Relaxed structures: Li2S

In Li2S, a fraction x of the S atoms was replaced by Se. Every composition used one cell of 12 atoms with 4 of these sites, and the atoms and the lattice relaxed.

Li8SeS3 (Pm-3m), relaxed in r2SCAN (GPAW):
{"group": "Pm-3m", "cell": {"a": 5.79}, "sites": [["Li", "8g", 0.254, 0.254, 0.254], ["S", "3c", 0, 0.5, 0.5], ["Se", "1a", 0, 0, 0]]}

Li4SeS (P4/mmm), relaxed in PBE (GPAW):
{"group": "P4/mmm", "cell": {"a": 4.15, "c": 5.885}, "sites": [["Li", "4i", 0, 0.5, 0.2587], ["S", "1d", 0.5, 0.5, 0.5], ["Se", "1a", 0, 0, 0]]}

Li4SeS (P4/mmm), relaxed in r2SCAN (GPAW):
{"group": "P4/mmm", "cell": {"a": 4.142, "c": 5.872}, "sites": [["Li", "4i", 0, 0.5, 0.2583], ["S", "1d", 0.5, 0.5, 0.5], ["Se", "1a", 0, 0, 0]]}

Li8Se3S (Pm-3m), relaxed in r2SCAN (GPAW):
{"group": "Pm-3m", "cell": {"a": 5.935}, "sites": [["Li", "8g", 0.2542, 0.2542, 0.2542], ["S", "1b", 0.5, 0.5, 0.5], ["Se", "3d", 0, 0, 0.5]]}
